Relaxed structures: HgZnTe2

Films of HgZnTe2 with (11-20) faces were cut to different thicknesses. Each has the bulk's composition, and bare surfaces. Indices refer to the conventional cell of the ordered crystal (R3m). On the cubic axes of the simpler crystal in which Zn and Hg aren't told apart, (11-20) is of the type {110}. The in-plane lattice was held at the bulk's, and all atoms relaxed.

The (11-20) surface of HgZnTe2 (R3m), 4.4 Å film, relaxed in r2SCAN:
8
Lattice="7.7887 0.0039 0 -2.5792 7.3163 0 0 0 15.2217" pbc="T T F"
Te 1.605 4.492 6.141
Te 6.581 0.736 6.385
Zn 3.688 5.603 7.234
Hg 1.137 1.981 7.279
Hg -0.153 5.639 7.942
Zn 4.978 1.945 7.987
Te 5.292 4.394 8.836
Te 2.894 0.834 9.081

The (11-20) surface of HgZnTe2 (R3m), 6.7 Å film, relaxed in r2SCAN:
12
Lattice="7.7887 0.0039 0 -2.5792 7.3163 0 0 0 17.4433" pbc="T T F"
Te 1.459 4.647 6.2
Te 6.376 0.823 6.421
Hg 1.035 2.001 6.908
Zn 3.71 5.617 7.059
Te 2.833 0.852 8.722
Zn 5.355 1.685 8.722
Te 5.328 4.415 8.722
Hg 0.358 5.308 8.722
Zn 3.71 5.617 10.384
Hg 1.035 2.001 10.535
Te 6.376 0.823 11.022
Te 1.459 4.647 11.244

The (11-20) surface of HgZnTe2 (R3m), 8.9 Å film, relaxed in r2SCAN:
16
Lattice="7.7887 0.0039 0 -2.5792 7.3163 0 0 0 19.665" pbc="T T F"
Te 1.503 4.585 6.052
Te 6.413 0.839 6.442
Hg 1.064 2.029 7.072
Zn 3.627 5.644 7.114
Hg 0.081 5.456 8.288
Zn 5.302 1.736 8.639
Te 5.235 4.449 8.772
Te 2.797 0.886 8.912
Te 1.507 4.544 10.753
Te 6.525 0.791 10.893
Zn 4.012 5.394 11.026
Hg 1.371 1.798 11.377
Zn 4.916 1.986 12.551
Hg -0.225 5.687 12.593
Te 5.123 4.497 13.223
Te 2.792 0.927 13.613

The (11-20) surface of HgZnTe2 (R3m), 11.1 Å film, relaxed in r2SCAN:
20
Lattice="7.7887 0.0039 0 -2.5792 7.3163 0 0 0 21.8866" pbc="T T F"
Te 1.452 4.676 6.106
Te 6.351 0.852 6.452
Hg 0.99 2.078 6.923
Zn 3.631 5.654 7.123
Hg 0.162 5.388 8.508
Te 2.785 0.897 8.686
Zn 5.293 1.746 8.696
Te 5.24 4.453 8.774
Te 6.448 0.81 10.943
Hg 1.325 1.756 10.943
Te 1.471 4.586 10.943
Zn 4 5.424 10.943
Te 5.24 4.453 13.112
Te 2.785 0.897 13.2
Zn 5.293 1.746 13.191
Hg 0.162 5.388 13.379
Zn 3.631 5.654 14.764
Hg 0.99 2.078 14.964
Te 6.351 0.852 15.435
Te 1.452 4.676 15.78

The (11-20) surface of HgZnTe2 (R3m), 11.1 Å film, relaxed in PBEsol:
20
Lattice="7.7159 0 0 -2.5587 7.2582 0 0 0 21.8866" pbc="T T F"
Te 1.425 4.644 6.146
Te 6.284 0.841 6.48
Hg 0.979 2.063 6.956
Zn 3.594 5.603 7.164
Hg 0.156 5.348 8.538
Te 2.757 0.889 8.706
Zn 5.251 1.725 8.717
Te 5.199 4.406 8.799
Te 6.39 0.796 10.943
Hg 1.314 1.748 10.943
Te 1.455 4.551 10.943
Zn 3.967 5.378 10.943
Te 5.199 4.406 13.087
Te 2.757 0.889 13.18
Zn 5.251 1.725 13.169
Hg 0.156 5.348 13.349
Zn 3.594 5.603 14.722
Hg 0.979 2.063 14.931
Te 6.284 0.841 15.406
Te 1.425 4.644 15.741
